Relaxed structures from a DFT study of interstitial W in Al2O3 (R-3c)

They can include metastable forms and reference structures, such as a clean host or a free molecule. Learned potentials proposed many of the starting structures, and made any amorphous part.

A periodic cell (Al32O48W, charge +3, net moment 3 μB), relaxed in DD-RSH-CAM:
81
Lattice="-4.7595 -8.2436 0 -9.5189 0 0 -4.7595 -2.7479 -8.6638" pbc="T T T"
Al -14.273 -8.201 -8.412
Al -11.938 -4.067 -8.424
Al -7.112 -4.079 -8.411
O -11.047 -5.494 -7.651
O -13.308 -9.548 -7.56
O -13.586 -6.72 -7.577
O -6.21 -5.45 -7.56
O -13.552 -4.22 -7.567
O -8.794 -4.111 -7.646
O -11.202 -2.573 -7.56
O -8.715 -9.517 -7.541
O -15.939 -8.344 -7.548
O -11.012 -8.257 -7.533
O -8.76 -6.947 -7.53
O -6.401 -2.569 -7.547
Al -11.999 -6.821 -6.766
Al -7.01 -6.833 -6.716
Al -4.763 -2.803 -6.734
Al -9.522 -2.654 -6.719
Al -9.509 -8.274 -6.457
Al -16.588 -9.638 -6.206
Al -11.959 -9.635 -6.215
Al -14.266 -5.461 -6.238
W -9.511 -5.428 -6.248
O -14.976 -9.654 -5.403
O -10.226 -9.604 -5.413
O -7.996 -8.187 -5.408
O -12.603 -8.105 -5.426
O -15.173 -6.867 -5.403
O -12.57 -5.606 -5.422
O -5.464 -3.954 -5.398
O -10.312 -3.805 -5.362
O -12.844 -2.702 -5.409
O -8.066 -2.736 -5.398
O -10.355 -7.081 -5.325
O -7.697 -5.631 -5.338
Al -14.252 -8.214 -4.561
Al -11.901 -4.079 -4.547
Al -7.113 -4.072 -4.537
Al -9.497 -8.233 -4.147
Al -11.892 -6.863 -4.061
Al -4.73 -2.737 -4.061
Al -7.085 -6.804 -4.013
Al -9.522 -2.7 -4.041
O -13.541 -6.966 -3.275
O -11.132 -5.365 -3.273
O -3.798 -4.097 -3.274
O -6.39 -2.799 -3.256
O -6.22 -8.216 -3.245
O -6.378 -5.317 -3.235
O -8.574 -4.095 -3.241
O -11.173 -2.817 -3.201
O -8.785 -1.213 -3.233
O -10.981 -8.192 -3.128
O -8.735 -6.951 -3.143
O -4.038 -1.275 -3.14
Al -4.724 -5.467 -2.564
Al -9.504 -5.441 -2.384
Al -7.154 -1.349 -2.381
Al -2.357 -1.343 -2.368
Al -14.274 -8.223 -1.922
Al -11.868 -4.072 -1.92
Al -7.141 -4.079 -1.92
Al -9.515 -8.195 -1.714
O -5.509 -6.72 -1.135
O -12.792 -5.491 -1.145
O -10.238 -4.212 -1.071
O -5.45 -4.162 -1.14
O -7.875 -2.591 -1.093
O -10.446 -1.333 -1.059
O -12.652 -8.298 -1.032
O -7.846 -8.335 -1.04
O -10.222 -6.701 -1.019
O -8.024 -5.446 -1.034
O -3.114 -2.628 -1.03
O -5.722 -1.313 -1.042
Al -9.52 -2.717 -0.251
Al -4.793 -2.659 -0.32
Al -7.136 -6.857 -0.244
Al -11.867 -6.827 -0.236
Al -4.745 -5.46 -0.113

A periodic cell (Al32O48W, charge +2, net moment 2 μB), relaxed in DD-RSH-CAM:
81
Lattice="-4.7595 -8.2436 0 -9.5189 0 0 -4.7595 -2.7479 -8.6638" pbc="T T T"
Al -9.535 -8.265 -8.433
Al -11.926 -4.111 -8.432
Al -7.132 -4.116 -8.433
Al -14.29 -8.242 -8.234
O -13.354 -9.618 -7.554
O -8.608 -9.615 -7.58
O -15.948 -8.367 -7.552
O -11.179 -8.357 -7.573
O -8.771 -6.756 -7.637
O -13.567 -6.744 -7.551
O -11.003 -5.525 -7.635
O -6.227 -5.494 -7.573
O -13.558 -4.237 -7.578
O -8.817 -4.204 -7.635
O -11.186 -2.636 -7.572
O -6.426 -2.636 -7.58
Al -4.771 -2.749 -6.75
Al -11.931 -6.888 -6.735
Al -7.124 -6.88 -6.736
Al -9.535 -2.719 -6.737
Al -9.528 -5.494 -6.643
Al -16.68 -9.616 -6.253
Al -11.907 -9.627 -6.254
Al -14.283 -5.489 -6.253
O -10.271 -9.767 -5.415
O -15.02 -9.707 -5.413
O -12.66 -8.147 -5.413
O -7.876 -8.119 -5.419
O -10.488 -6.992 -5.404
O -15.192 -6.881 -5.412
O -12.627 -5.622 -5.417
O -7.76 -5.579 -5.41
O -5.464 -4.006 -5.414
O -10.346 -3.923 -5.409
O -8.089 -2.75 -5.422
O -12.857 -2.721 -5.414
Al -9.511 -8.36 -4.575
Al -14.29 -8.244 -4.568
Al -12.018 -4.083 -4.576
Al -7.064 -4.047 -4.575
W -9.531 -5.493 -4.337
Al -11.997 -6.947 -4.082
Al -7.043 -6.909 -4.083
Al -4.772 -2.75 -4.09
Al -9.552 -2.635 -4.084
O -8.574 -4.003 -3.255
O -6.205 -8.272 -3.244
O -10.973 -8.244 -3.237
O -8.718 -7.068 -3.247
O -13.596 -6.989 -3.243
O -11.294 -5.419 -3.243
O -6.433 -5.372 -3.239
O -3.867 -4.114 -3.247
O -11.187 -2.875 -3.238
O -6.402 -2.848 -3.245
O -4.042 -1.286 -3.245
O -8.791 -1.228 -3.244
Al -4.778 -5.505 -2.405
Al -7.156 -1.368 -2.405
Al -2.382 -1.377 -2.405
Al -9.539 -5.506 -2.018
Al -9.528 -8.277 -1.92
Al -14.291 -8.246 -1.908
Al -11.937 -4.114 -1.921
Al -7.133 -4.109 -1.923
O -12.636 -8.359 -1.077
O -7.876 -8.359 -1.086
O -5.504 -6.758 -1.079
O -12.835 -5.501 -1.085
O -5.495 -4.251 -1.107
O -7.883 -2.638 -1.087
O -3.114 -2.628 -1.107
O -10.455 -1.38 -1.078
O -5.709 -1.377 -1.105
O -10.246 -6.794 -1.021
O -8.061 -5.472 -1.024
O -10.292 -4.239 -1.021
Al -4.772 -2.753 -0.43
Al -11.93 -6.879 -0.224
Al -7.138 -6.884 -0.226
Al -9.527 -2.731 -0.225

A periodic cell (Al32O48W, charge +1, net moment 1 μB), relaxed in DD-RSH-CAM:
81
Lattice="-4.7595 -8.2436 0 -9.5189 0 0 -4.7595 -2.7479 -8.6638" pbc="T T T"
Al -9.537 -8.256 -8.429
Al -11.923 -4.11 -8.431
Al -7.13 -4.118 -8.436
Al -14.293 -8.237 -8.256
O -13.357 -9.613 -7.563
O -8.612 -9.612 -7.576
O -15.952 -8.358 -7.556
O -11.184 -8.361 -7.578
O -13.56 -6.746 -7.559
O -8.784 -6.743 -7.625
O -11.001 -5.515 -7.624
O -6.218 -5.497 -7.586
O -13.558 -4.234 -7.58
O -8.812 -4.195 -7.637
O -11.192 -2.623 -7.582
O -6.423 -2.636 -7.582
Al -11.922 -6.888 -6.721
Al -7.129 -6.872 -6.725
Al -9.54 -2.707 -6.735
Al -4.771 -2.749 -6.742
Al -9.53 -5.455 -6.604
Al -11.905 -9.619 -6.252
Al -14.285 -5.492 -6.251
Al -16.682 -9.614 -6.246
O -10.268 -9.767 -5.413
O -15.022 -9.685 -5.417
O -12.669 -8.152 -5.412
O -7.881 -8.123 -5.418
O -10.521 -7.033 -5.407
O -15.183 -6.883 -5.413
O -12.632 -5.622 -5.424
O -7.713 -5.592 -5.437
O -5.472 -4.006 -5.417
O -10.356 -3.862 -5.448
O -12.855 -2.729 -5.415
O -8.082 -2.737 -5.434
Al -9.519 -8.34 -4.557
Al -14.294 -8.236 -4.564
Al -11.98 -4.105 -4.581
Al -7.093 -4.057 -4.582
W -9.53 -5.498 -4.331
Al -11.969 -6.938 -4.076
Al -7.082 -6.889 -4.077
Al -4.768 -2.759 -4.094
Al -9.543 -2.654 -4.101
O -8.541 -3.962 -3.252
O -10.98 -8.258 -3.225
O -6.207 -8.265 -3.243
O -8.707 -7.132 -3.21
O -13.59 -6.988 -3.241
O -11.347 -5.404 -3.219
O -6.429 -5.372 -3.234
O -3.879 -4.112 -3.245
O -11.18 -2.872 -3.24
O -6.393 -2.843 -3.246
O -4.04 -1.31 -3.242
O -8.794 -1.228 -3.245
Al -4.777 -5.503 -2.407
Al -7.157 -1.376 -2.407
Al -2.38 -1.381 -2.412
Al -9.534 -5.54 -2.055
Al -9.522 -8.287 -1.923
Al -14.291 -8.245 -1.917
Al -11.933 -4.123 -1.933
Al -7.14 -4.108 -1.937
O -12.64 -8.359 -1.076
O -7.87 -8.372 -1.076
O -5.504 -6.761 -1.078
O -12.845 -5.498 -1.072
O -5.502 -4.249 -1.099
O -7.879 -2.634 -1.081
O -3.11 -2.637 -1.102
O -10.45 -1.383 -1.082
O -5.705 -1.381 -1.095
O -10.251 -6.801 -1.02
O -8.062 -5.48 -1.034
O -10.279 -4.252 -1.032
Al -4.769 -2.758 -0.403
Al -11.932 -6.877 -0.222
Al -7.139 -6.885 -0.228
Al -9.525 -2.738 -0.229

A periodic cell (Al32O48W), relaxed in DD-RSH-CAM:
81
Lattice="-4.7595 -8.2436 0 -9.5189 0 0 -4.7595 -2.7479 -8.6638" pbc="T T T"
Al -9.525 -8.26 -8.433
Al -11.911 -4.109 -8.435
Al -7.123 -4.122 -8.432
Al -14.279 -8.246 -8.278
O -13.351 -9.625 -7.571
O -8.6 -9.618 -7.585
O -15.937 -8.358 -7.572
O -11.18 -8.371 -7.593
O -13.55 -6.752 -7.573
O -8.768 -6.76 -7.623
O -10.994 -5.517 -7.627
O -6.201 -5.499 -7.591
O -13.548 -4.232 -7.584
O -8.801 -4.215 -7.622
O -11.177 -2.621 -7.594
O -6.411 -2.64 -7.582
Al -11.923 -6.898 -6.72
Al -7.109 -6.878 -6.716
Al -9.53 -2.72 -6.718
Al -4.759 -2.749 -6.735
Al -9.53 -5.499 -6.579
Al -16.662 -9.624 -6.248
Al -11.893 -9.623 -6.247
Al -14.282 -5.493 -6.247
O -10.248 -9.756 -5.419
O -15.011 -9.679 -5.421
O -12.672 -8.167 -5.422
O -7.855 -8.139 -5.442
O -10.555 -7.065 -5.444
O -15.148 -6.899 -5.42
O -12.637 -5.621 -5.441
O -7.635 -5.616 -5.43
O -5.468 -4 -5.419
O -10.366 -3.82 -5.443
O -12.843 -2.737 -5.42
O -8.067 -2.739 -5.438
Al -9.494 -8.291 -4.578
Al -14.276 -8.248 -4.565
Al -11.957 -4.119 -4.578
Al -7.108 -4.081 -4.575
W -9.52 -5.498 -4.33
Al -11.929 -6.914 -4.088
Al -7.08 -6.875 -4.085
Al -9.542 -2.704 -4.085
Al -4.76 -2.747 -4.098
O -10.97 -8.255 -3.226
O -6.194 -8.258 -3.243
O -8.67 -7.179 -3.223
O -13.569 -6.994 -3.244
O -11.402 -5.379 -3.231
O -6.399 -5.373 -3.221
O -3.889 -4.097 -3.242
O -8.481 -3.928 -3.219
O -11.181 -2.856 -3.223
O -6.364 -2.827 -3.241
O -4.026 -1.317 -3.242
O -8.789 -1.239 -3.244
Al -4.755 -5.502 -2.416
Al -7.143 -1.373 -2.417
Al -2.375 -1.371 -2.415
Al -9.512 -5.494 -2.083
Al -9.507 -8.275 -1.946
Al -14.278 -8.245 -1.928
Al -11.93 -4.116 -1.946
Al -7.115 -4.097 -1.942
O -12.627 -8.354 -1.081
O -7.86 -8.374 -1.069
O -5.49 -6.763 -1.079
O -12.837 -5.495 -1.071
O -5.488 -4.243 -1.09
O -7.858 -2.624 -1.07
O -3.101 -2.636 -1.091
O -10.438 -1.377 -1.078
O -5.687 -1.369 -1.092
O -10.237 -6.78 -1.041
O -8.046 -5.478 -1.037
O -10.271 -4.233 -1.04
Al -4.758 -2.748 -0.384
Al -11.915 -6.873 -0.231
Al -7.127 -6.885 -0.229
Al -9.513 -2.734 -0.229

A periodic cell (Al32O48W, charge -1, net moment 1 μB), relaxed in DD-RSH-CAM:
81
Lattice="-4.7595 -8.2436 0 -9.5189 0 0 -4.7595 -2.7479 -8.6638" pbc="T T T"
Al -7.117 -4.116 -8.466
Al -11.896 -4.068 -8.442
Al -9.586 -8.257 -8.331
Al -14.226 -8.249 -8.257
O -8.749 -6.704 -7.67
O -10.976 -5.481 -7.651
O -8.775 -4.187 -7.656
O -8.615 -9.614 -7.562
O -15.935 -8.35 -7.626
O -11.204 -8.352 -7.595
O -13.538 -6.743 -7.583
O -6.212 -5.481 -7.591
O -13.565 -4.204 -7.65
O -11.179 -2.632 -7.562
O -6.4 -2.639 -7.608
O -13.292 -9.602 -7.534
Al -7.12 -6.88 -6.765
Al -9.498 -2.706 -6.775
Al -4.756 -2.746 -6.763
Al -11.907 -6.846 -6.633
Al -9.487 -5.488 -6.615
Al -16.649 -9.642 -6.315
Al -11.879 -9.586 -6.259
Al -14.292 -5.475 -6.304
O -10.27 -6.987 -5.672
O -12.685 -5.535 -5.576
O -7.824 -8.142 -5.468
O -7.783 -5.593 -5.464
O -10.259 -3.843 -5.519
O -8.036 -2.712 -5.467
O -10.233 -9.756 -5.439
O -14.974 -9.651 -5.446
O -12.589 -8.119 -5.433
O -15.173 -6.868 -5.446
O -5.467 -4 -5.442
O -12.823 -2.751 -5.424
Al -11.904 -4.174 -4.652
Al -9.499 -8.308 -4.621
Al -14.184 -8.181 -4.591
Al -7.094 -4.044 -4.614
W -9.69 -5.47 -4.3
Al -7.056 -6.914 -4.126
Al -4.712 -2.781 -4.113
Al -9.544 -2.629 -4.131
Al -11.79 -6.713 -3.625
O -8.517 -3.957 -3.366
O -6.177 -8.26 -3.269
O -8.707 -7.129 -3.322
O -6.444 -5.384 -3.276
O -11.155 -2.841 -3.255
O -6.36 -2.846 -3.292
O -3.998 -1.32 -3.264
O -8.762 -1.21 -3.272
O -10.92 -8.312 -3.229
O -13.587 -6.947 -3.227
O -3.814 -4.171 -3.236
Al -7.127 -1.397 -2.433
Al -2.34 -1.396 -2.439
Al -4.843 -5.473 -2.339
O -11.522 -5.971 -2.059
Al -9.748 -5.645 -1.996
Al -7.23 -4.124 -1.982
Al -9.462 -8.337 -1.936
Al -14.288 -8.232 -1.938
Al -11.958 -4.174 -1.88
O -7.817 -8.394 -1.117
O -12.62 -8.33 -1.103
O -5.558 -6.783 -1.096
O -8.101 -5.485 -1.081
O -5.637 -4.201 -1.141
O -7.892 -2.613 -1.135
O -3.112 -2.637 -1.122
O -10.428 -1.387 -1.106
O -5.69 -1.402 -1.118
O -10.27 -4.215 -0.986
O -3.616 -5.348 -0.903
O -9.997 -6.982 -0.819
Al -11.91 -6.754 -0.415
Al -4.79 -2.797 -0.42
Al -7.16 -6.881 -0.252
Al -9.498 -2.734 -0.251

A periodic cell (Al32O48W, charge -2), relaxed in DD-RSH-CAM:
81
Lattice="-4.7595 -8.2436 0 -9.5189 0 0 -4.7595 -2.7479 -8.6638" pbc="T T T"
Al -11.901 -4.062 -8.451
Al -7.125 -4.12 -8.462
Al -14.231 -8.253 -8.28
Al -9.591 -8.243 -8.317
O -8.764 -6.685 -7.657
O -11.004 -5.474 -7.656
O -13.573 -4.199 -7.66
O -8.617 -9.613 -7.56
O -11.218 -8.366 -7.614
O -15.94 -8.345 -7.628
O -13.548 -6.748 -7.595
O -6.222 -5.481 -7.586
O -8.786 -4.192 -7.649
O -11.182 -2.618 -7.574
O -6.399 -2.644 -7.606
O -13.294 -9.604 -7.543
Al -7.138 -6.876 -6.752
Al -9.492 -2.697 -6.769
Al -4.753 -2.748 -6.755
Al -11.922 -6.854 -6.617
Al -9.558 -5.484 -6.594
Al -16.644 -9.644 -6.303
Al -11.873 -9.592 -6.263
Al -14.316 -5.481 -6.312
O -10.284 -7.053 -5.727
O -12.719 -5.534 -5.611
O -12.605 -8.139 -5.452
O -7.822 -8.147 -5.475
O -10.248 -3.795 -5.531
O -8.02 -2.711 -5.475
O -10.222 -9.76 -5.44
O -14.974 -9.638 -5.449
O -15.174 -6.871 -5.442
O -7.763 -5.597 -5.439
O -5.468 -4.001 -5.444
O -12.809 -2.772 -5.427
Al -11.863 -4.244 -4.679
Al -9.505 -8.279 -4.627
Al -14.183 -8.187 -4.589
Al -7.094 -4.042 -4.604
W -9.67 -5.498 -4.305
Al -7.064 -6.896 -4.115
Al -4.689 -2.785 -4.112
Al -9.561 -2.671 -4.116
Al -11.751 -6.701 -3.593
O -8.48 -3.936 -3.358
O -6.171 -8.246 -3.266
O -8.68 -7.178 -3.309
O -6.424 -5.385 -3.261
O -6.338 -2.841 -3.294
O -3.996 -1.335 -3.257
O -8.762 -1.216 -3.273
O -10.925 -8.325 -3.223
O -13.571 -6.952 -3.225
O -3.817 -4.175 -3.232
O -11.159 -2.787 -3.239
Al -7.124 -1.409 -2.441
Al -2.345 -1.373 -2.434
Al -4.829 -5.472 -2.327
O -11.546 -5.986 -2.017
Al -9.769 -5.623 -2.024
Al -7.227 -4.13 -1.986
Al -9.46 -8.326 -1.948
Al -14.283 -8.232 -1.944
Al -11.927 -4.16 -1.938
O -7.817 -8.397 -1.108
O -12.624 -8.33 -1.099
O -5.557 -6.787 -1.098
O -8.098 -5.481 -1.085
O -5.641 -4.19 -1.131
O -7.888 -2.609 -1.137
O -3.106 -2.637 -1.117
O -10.426 -1.378 -1.097
O -5.685 -1.398 -1.113
O -10.272 -4.205 -0.983
O -3.63 -5.329 -0.889
O -9.984 -6.972 -0.826
Al -11.92 -6.747 -0.397
Al -4.778 -2.791 -0.41
Al -7.159 -6.877 -0.257
Al -9.497 -2.731 -0.255

A periodic cell (Al32O48W, charge +3, net moment 3 μB), relaxed in HSE06:
81
Lattice="-4.7595 -8.2436 0 -9.5189 0 0 -4.7595 -2.7479 -8.6638" pbc="T T T"
Al -14.318 -8.263 -8.41
Al -9.546 -8.304 -8.423
Al -11.952 -4.117 -8.409
O -8.753 -6.821 -7.653
O -8.609 -9.624 -7.564
O -15.942 -8.406 -7.573
O -11.205 -8.41 -7.562
O -13.634 -6.755 -7.561
O -11.085 -5.561 -7.647
O -11.216 -2.656 -7.559
O -13.361 -9.634 -7.548
O -6.378 -5.413 -7.54
O -13.615 -4.256 -7.547
O -8.65 -4.11 -7.545
O -6.437 -2.783 -7.548
Al -7.134 -6.978 -6.763
Al -11.979 -6.918 -6.723
Al -9.617 -2.659 -6.718
Al -4.712 -2.722 -6.734
Al -7.124 -4.1 -6.458
W -9.583 -5.526 -6.251
Al -16.694 -9.625 -6.233
Al -11.918 -9.546 -6.207
Al -14.234 -5.538 -6.214
O -10.278 -9.773 -5.408
O -15.024 -9.706 -5.4
O -12.709 -8.141 -5.404
O -7.9 -8.088 -5.418
O -10.582 -7.027 -5.37
O -15.237 -6.86 -5.424
O -12.633 -5.616 -5.4
O -5.605 -4.055 -5.406
O -12.878 -2.757 -5.396
O -7.956 -2.826 -5.4
O -7.735 -5.435 -5.32
O -10.309 -3.857 -5.343
Al -14.318 -8.233 -4.561
Al -9.554 -8.268 -4.549
Al -11.952 -4.128 -4.539
Al -7.15 -6.869 -4.058
Al -7.158 -4.106 -4.146
Al -4.782 -2.732 -4.058
Al -11.939 -6.895 -4.042
Al -9.598 -2.732 -4.014
O -6.235 -8.243 -3.272
O -8.827 -6.956 -3.275
O -3.901 -4.139 -3.257
O -4.072 -1.243 -3.272
O -11.013 -8.267 -3.204
O -13.594 -6.997 -3.234
O -11.202 -5.383 -3.244
O -11.239 -2.868 -3.236
O -8.807 -1.277 -3.248
O -6.454 -5.419 -3.122
O -8.654 -4.085 -3.139
O -6.39 -2.855 -3.133
Al -2.42 -1.36 -2.563
Al -9.574 -5.51 -2.384
Al -4.774 -5.521 -2.379
Al -7.176 -1.367 -2.366
Al -14.296 -8.25 -1.923
Al -9.575 -8.241 -1.921
Al -11.936 -4.147 -1.92
Al -7.183 -4.14 -1.713
O -7.885 -8.326 -1.151
O -12.663 -8.375 -1.058
O -10.272 -6.764 -1.069
O -12.853 -5.526 -1.092
O -3.191 -2.642 -1.145
O -10.458 -1.414 -1.141
O -5.524 -6.811 -1.032
O -8.123 -5.504 -1.02
O -5.519 -4.295 -1.041
O -10.314 -4.227 -1.033
O -7.9 -2.625 -1.04
O -5.685 -1.375 -1.026
Al -4.817 -2.814 -0.312
Al -11.925 -6.885 -0.249
Al -7.19 -6.865 -0.237
Al -9.535 -2.754 -0.244
Al -2.416 -1.379 -0.116

A periodic cell (Al32O48W, charge +5, atomic moments summing to 0.9 μB), relaxed in r2SCAN:
81
Lattice="-4.7595 -8.2436 0 -9.5189 0 0 -4.7595 -2.7479 -8.6638" pbc="T T T"
Al -14.263 -8.2 -8.432
Al -11.932 -4.061 -8.426
Al -7.076 -4.073 -8.424
O -13.296 -9.529 -7.562
O -15.926 -8.376 -7.562
O -13.598 -6.724 -7.566
O -10.952 -5.524 -7.567
O -13.533 -4.232 -7.555
O -8.798 -4.121 -7.591
O -8.706 -9.516 -7.547
O -11.013 -8.249 -7.537
O -8.758 -6.891 -7.538
O -6.227 -5.441 -7.539
O -11.189 -2.597 -7.549
O -6.396 -2.569 -7.54
Al -6.98 -6.884 -6.782
Al -12.034 -6.863 -6.739
Al -4.754 -2.809 -6.742
Al -9.516 -2.579 -6.74
Al -9.505 -8.271 -6.47
Al -16.599 -9.648 -6.207
Al -11.944 -9.639 -6.209
Al -14.278 -5.452 -6.225
W -9.488 -5.372 -6.247
O -14.98 -9.682 -5.393
O -10.225 -9.569 -5.39
O -7.984 -8.159 -5.414
O -12.59 -8.105 -5.411
O -10.326 -6.976 -5.364
O -15.236 -6.851 -5.397
O -12.582 -5.605 -5.414
O -7.865 -5.589 -5.392
O -10.323 -3.899 -5.415
O -5.491 -3.946 -5.395
O -12.847 -2.705 -5.405
O -8.089 -2.741 -5.4
Al -14.258 -8.212 -4.556
Al -11.944 -4.089 -4.522
Al -7.102 -4.008 -4.496
Al -9.494 -8.238 -4.149
Al -4.73 -2.723 -4.052
Al -11.916 -6.852 -4.025
Al -7.078 -6.853 -3.994
Al -9.511 -2.667 -4.007
O -13.564 -6.963 -3.277
O -11.13 -5.365 -3.277
O -6.418 -5.318 -3.28
O -8.591 -4.082 -3.251
O -3.816 -4.093 -3.261
O -6.217 -8.246 -3.249
O -8.723 -6.939 -3.164
O -11.168 -2.835 -3.233
O -6.39 -2.782 -3.243
O -8.768 -1.207 -3.225
O -10.978 -8.176 -3.131
O -4.032 -1.277 -3.127
Al -4.755 -5.468 -2.573
Al -9.503 -5.445 -2.38
Al -2.346 -1.361 -2.372
Al -7.148 -1.334 -2.371
Al -14.271 -8.229 -1.917
Al -11.858 -4.095 -1.919
Al -7.159 -4.078 -1.908
Al -9.502 -8.199 -1.717
O -5.528 -6.731 -1.157
O -5.467 -4.18 -1.151
O -12.789 -5.495 -1.143
O -10.235 -4.209 -1.067
O -7.847 -2.598 -1.056
O -10.428 -1.344 -1.059
O -12.644 -8.301 -1.033
O -7.844 -8.349 -1.023
O -10.213 -6.705 -1.03
O -8.022 -5.446 -1.041
O -3.083 -2.637 -1.032
O -5.702 -1.322 -1.012
Al -4.756 -2.701 -0.41
Al -7.138 -6.857 -0.252
Al -11.859 -6.832 -0.255
Al -9.506 -2.722 -0.247
Al -4.754 -5.49 -0.126

A periodic cell (Al32O48W, charge -1, atomic moments summing to 0.9 μB), relaxed in r2SCAN:
81
Lattice="-4.7595 -8.2436 0 -9.5189 0 0 -4.7595 -2.7479 -8.6638" pbc="T T T"
Al -9.527 -8.269 -8.467
Al -7.096 -4.147 -8.444
Al -14.305 -8.283 -8.266
Al -11.87 -4.06 -8.341
O -8.746 -6.798 -7.664
O -10.952 -5.562 -7.672
O -13.352 -9.64 -7.582
O -8.607 -9.623 -7.602
O -11.16 -8.367 -7.597
O -13.54 -6.755 -7.623
O -6.204 -5.486 -7.57
O -13.532 -4.217 -7.566
O -8.773 -4.232 -7.644
O -11.146 -2.607 -7.593
O -6.382 -2.638 -7.64
O -15.94 -8.425 -7.524
Al -11.915 -6.881 -6.769
Al -7.101 -6.91 -6.783
Al -4.761 -2.753 -6.761
Al -9.518 -5.536 -6.609
Al -9.497 -2.757 -6.645
Al -11.877 -9.613 -6.299
Al -14.297 -5.489 -6.313
Al -16.642 -9.652 -6.249
O -10.456 -4.089 -5.679
O -7.852 -8.168 -5.46
O -10.477 -6.966 -5.479
O -7.689 -5.675 -5.527
O -12.653 -5.636 -5.456
O -7.984 -2.727 -5.549
O -15.013 -9.784 -5.408
O -10.253 -9.748 -5.439
O -12.643 -8.157 -5.448
O -15.136 -6.937 -5.449
O -5.489 -4.011 -5.422
O -12.854 -2.743 -5.434
Al -14.266 -8.349 -4.588
Al -9.482 -8.313 -4.611
Al -11.963 -4.099 -4.61
Al -7.178 -4.092 -4.637
W -9.421 -5.357 -4.303
Al -11.967 -6.914 -4.127
Al -7.021 -6.908 -4.133
Al -4.812 -2.768 -4.112
Al -9.431 -2.904 -3.693
O -6.187 -8.292 -3.27
O -10.961 -8.213 -3.274
O -8.679 -7.122 -3.342
O -13.575 -6.999 -3.27
O -11.321 -5.383 -3.286
O -6.402 -5.406 -3.256
O -3.902 -4.121 -3.264
O -4.047 -1.305 -3.284
O -11.259 -2.868 -3.243
O -6.459 -2.847 -3.241
O -8.734 -1.236 -3.237
Al -4.794 -5.518 -2.437
Al -2.401 -1.373 -2.433
Al -7.084 -1.319 -2.345
O -8.955 -3.521 -2.1
Al -9.478 -8.169 -1.976
Al -9.557 -5.233 -2.013
Al -14.264 -8.243 -1.936
Al -12.004 -4.118 -1.93
Al -7.172 -4.056 -1.902
O -12.615 -8.291 -1.093
O -7.839 -8.349 -1.128
O -5.509 -6.769 -1.106
O -10.227 -6.738 -1.08
O -12.874 -5.525 -1.116
O -5.491 -4.24 -1.127
O -3.131 -2.614 -1.114
O -10.422 -1.389 -1.104
O -5.587 -1.266 -1.126
O -8.042 -5.487 -0.994
O -7.589 -2.462 -0.909
O -10.569 -4.337 -0.803
Al -9.416 -2.798 -0.419
Al -4.792 -2.711 -0.411
Al -7.14 -6.894 -0.252
Al -11.899 -6.85 -0.247
